Hexagonal TiPtSn from first principles

This crystal was derived from TiPtAl (P63/mmc) by replacing Al by Sn.

The geometry is from r2SCAN (VASP, 450 eV cutoff) under symmetry constraints. Single-point runs followed with the hybrid HSE06 (VASP) and RPA@r2SCAN (VASP). Values from the machine-learned potential PET-MAD-S 1.6 follow a separate relaxation.

Computing times, on virtual CPUs of a shared Intel Xeon server
Method | k-points | One run
r2SCAN (VASP) | 10×10×7 | not given
r2SCAN (GPAW) | 10×10×7 | 1.8 min on 6 CPUs
MS-B86bl (VASP) | 10×10×7 | not given
LAK (VASP) | 10×10×7 | not given
HSE06 (VASP) | 8×8×6 | not given
RPA@r2SCAN (VASP) | n/a | not given
PET-MAD-S 1.6 | n/a | under 1 s on 1 CPU
One run is the wall time to compute the 6-atom cell from scratch, at fixed geometry with those k-points, plus any analysis of its bands, orbitals and charges, which differs between methods. HSE06 (VASP) takes its exact exchange from every second k-point along each axis. The RPA's time for a cell covers about twenty starts of its program, on the primitive cell and several k-meshes, which count as one run.

The RPA's numerical error is about 5 meV per atom in a crystal with a clear gap and 15 in one without, or at times three times that, so it doesn't resolve smaller differences. HSE06 tends to make a metal's bands too wide and its moments too large, so a GGA is often nearer to measurement. The density of states is a broadened average over interpolated bands, and can be 20% or more from the value at the Fermi level itself.

The crystal is hexagonal (P63/mmc). Its primitive cell in fractional coordinates:
a, b, c = 4.582, 4.582, 5.794 Å; α, β, γ = 90°, 90°, 120°
Sn 0.3333 0.6667 0.75
Sn 0.6667 0.3333 0.25
Ti 0 0 0
Ti 0 0 0.5
Pt 0.3333 0.6667 0.25
Pt 0.6667 0.3333 0.75

Property | Method and value
Formation energy (eV/atom) | r2SCAN gives −0.657, RPA@r2SCAN gives −0.695, PET-MAD-S 1.6 gives −0.680
Volume per atom (Å³) | r2SCAN gives 17.55, PET-MAD-S 1.6 gives 17.44
Bulk modulus (GPa) | PET-MAD-S 1.6 gives 152
Density of states at E_F (states/eV per atom) | r2SCAN gives 0.78, HSE06 gives 0.55

It has no band gap in r2SCAN, and the states at the Fermi level are mainly Ti d. It has none in HSE06 either.

At 0 K, PET-MAD-S 1.6 finds no imaginary vibration in a supercell of 48 atoms.